Crystal record: Fe3Cu2Zn8 (I-42m)

The starting structure is that of Cu5Zn8 (I-43m), with the Cu on one of its sites replaced by Fe.

Method
VASP relaxed the atoms and the lattice in PBE, with PBE PAW potentials (Fe_pv, Cu, Zn), a 520 eV cutoff, Gaussian smearing of 0.1 eV and 4×4×4 k-points along the computed cell's own vectors. The spins are collinear and spin–orbit coupling is left out, so no moment has an orbital part. An atom's moment is the part within a sphere round it, so the atoms' moments needn't add up to the cell's. In a test, such moments on V to Ni lay typically 0.2 to 0.4 μB from measured ordered moments. In a test, a search of spin orders like the one below ended with antiparallel spins for three in four known antiferromagnets, and with parallel ones for seven in eight ferromagnets.

Computing times, on virtual CPUs of a shared server
Method | k-points | Work | Runs | Total CPU time
PBE (VASP) | 4×4×4 | 1 cell of 26 atoms, relaxed | 6 | 5.7 h
A total includes any relaxation, mostly from another method's geometry, and further runs for band edges, spin states, other properties or references, whose cells and meshes can differ.

The relaxed crystal lies within 0.1 Å of the higher symmetry I-43m. In a test of crystals so near a higher symmetry, about one in twenty had stopped over 1 meV per atom short of its minimum. The PBE formation energy is against the pure elements, each relaxed by the same method, and has no fitted corrections. In a test on known compounds, such values lay typically 0.05 eV per atom from measured enthalpies, and over 0.18 in one case of ten.

Structure
The crystal is tetragonal (I-42m). Its 26-atom cell in POSCAR format:
Fe3Cu2Zn8
1.0
-4.4377 4.4377 4.4544
4.4377 -4.4377 4.4544
4.4377 4.4377 -4.4544
Fe Cu Zn
6 4 16
Direct
0 0.6364 0.6364
0.6364 0 0.6364
0.3636 0 0.3636
0 0.3636 0.3636
0.3654 0.3654 0
0.6346 0.6346 0
0.6609 0.6609 0.6604
0.0005 0.0005 0.3396
0.3391 0.9995 0
0.9995 0.3391 0
0.2266 0.2266 0.2244
0.7734 0.9978 0
0.0022 0.0022 0.7756
0.9978 0.7734 0
0.341 0.6285 0.3411
0.2874 0.9999 0.6589
0.659 0.0001 0.2875
0.2863 0.6591 0
0.7137 0.7137 0.3728
0.3715 0.7126 0.7125
0.0001 0.659 0.2875
0.9999 0.2874 0.6589
0.6591 0.2863 0
0.3409 0.3409 0.6272
0.6285 0.341 0.3411
0.7126 0.3715 0.7125

Spin moments in μB, in the same order of atoms:
PBE: 2.45 2.45 2.45 2.45 −2.44 −2.44 0.01 0.01 0.01 0.01 0.00 0.00 0.00 0.00 −0.02 −0.02 −0.02 0.02 0.02 −0.02 −0.02 −0.02 0.02 0.02 −0.02 −0.02

Results
Net spin moment of the 26-atom cell: PBE gives 4.98 μB
Formation energy: PBE gives 0.024 eV/atom
Volume: PBE gives 13.50 Å³ per atom

In PBE the state given has antiparallel spins that don't cancel, and no gap or one of under 0.1 eV. Its spins started with sizes of 3 μB on Fe. The crystal was first relaxed from a start with parallel spins, and two other patterns of signs were then tried at that geometry. The lower lay 8 meV per atom of Fe below the first state, so it was relaxed in its turn and is the one given. The first had parallel spins, with a net moment of 14.05 μB for this cell. So small a difference leaves the true order open. The relaxation kept the symmetry of the atoms and their starting spins. Any distortions of under 0.02 Å were then averaged out. The crystal started in the space group I-43m and ended in I-42m. That change may belong to this one state at 0 K, and need not be seen in a sample.

As the formation energy is positive, the crystal is unstable against its elements in this method.